Relaxed structures: W3MoS8

In W3MoS8, one S atom in 24 (site 1 of 4) was replaced by P, As or Bi. All runs used one cell of 36 atoms, in which the atoms and the lattice relaxed.

P substituting for S (site 1 of 4) in W3MoS8 (P-6m2), 1 in 24, relaxed in rVV10:
{"group": "P31m", "cell": {"a": 5.581, "c": 24.766}, "sites": [["Mo", "3c", 0, 0.3333, 0.4998], ["P", "1a", 0, 0, 0.0655], ["S", "1a", 0, 0, 0.4362], ["S", "1a", 0, 0, 0.5633], ["S", "1a", 0, 0, 0.9371], ["S", "2b", "1/3", "2/3", 0.0643], ["S", "2b", "1/3", "2/3", 0.4362], ["S", "2b", "1/3", "2/3", 0.5633], ["S", "2b", "1/3", "2/3", 0.9373], ["S", "3c", 0, 0.3323, 0.1848], ["S", "3c", 0, 0.3333, 0.6867], ["S", "3c", 0, 0.3334, 0.8144], ["S", "3c", 0, 0.3336, 0.3126], ["W", "1a", 0, 0, 0.2488], ["W", "1a", 0, 0, 0.7505], ["W", "2b", "1/3", "2/3", 0.2486], ["W", "2b", "1/3", "2/3", 0.7505], ["W", "3c", 0, 0.3318, 0.0012]]}

As substituting for S (site 1 of 4) in W3MoS8 (P-6m2), 1 in 24, spin-polarized, relaxed in rVV10:
{"group": "P31m", "cell": {"a": 5.584, "c": 24.864}, "sites": [["As", "1a", 0, 0, 0.93], ["Mo", "3c", 0, 0.6667, 0.4997], ["S", "1a", 0, 0, 0.0636], ["S", "1a", 0, 0, 0.4365], ["S", "1a", 0, 0, 0.563], ["S", "2b", "1/3", "2/3", 0.0651], ["S", "2b", "1/3", "2/3", 0.4365], ["S", "2b", "1/3", "2/3", 0.563], ["S", "2b", "1/3", "2/3", 0.9381], ["S", "3c", 0, 0.6666, 0.3137], ["S", "3c", 0, 0.6666, 0.6861], ["S", "3c", 0, 0.6668, 0.1865], ["S", "3c", 0, 0.6669, 0.8133], ["W", "1a", 0, 0, 0.2501], ["W", "1a", 0, 0, 0.7498], ["W", "2b", "1/3", "2/3", 0.2501], ["W", "2b", "1/3", "2/3", 0.7498], ["W", "3c", 0, 0.6651, 0.0012]]}

Bi substituting for S (site 1 of 4) in W3MoS8 (P-6m2), 1 in 24, spin-polarized, relaxed in rVV10:
{"group": "P31m", "cell": {"a": 5.576, "c": 25.449}, "sites": [["Bi", "1a", 0, 0, 0.0785], ["Mo", "3c", 0, 0.3333, 0.5025], ["S", "1a", 0, 0, 0.4406], ["S", "1a", 0, 0, 0.5644], ["S", "1a", 0, 0, 0.9297], ["S", "2b", "1/3", "2/3", 0.0519], ["S", "2b", "1/3", "2/3", 0.4406], ["S", "2b", "1/3", "2/3", 0.5644], ["S", "2b", "1/3", "2/3", 0.9271], ["S", "3c", 0, 0.3328, 0.3202], ["S", "3c", 0, 0.3331, 0.809], ["S", "3c", 0, 0.3334, 0.6846], ["S", "3c", 0, 0.335, 0.1957], ["W", "1a", 0, 0, 0.2577], ["W", "1a", 0, 0, 0.7468], ["W", "2b", "1/3", "2/3", 0.2581], ["W", "2b", "1/3", "2/3", 0.7468], ["W", "3c", 0, 0.3367, 0.9895]]}
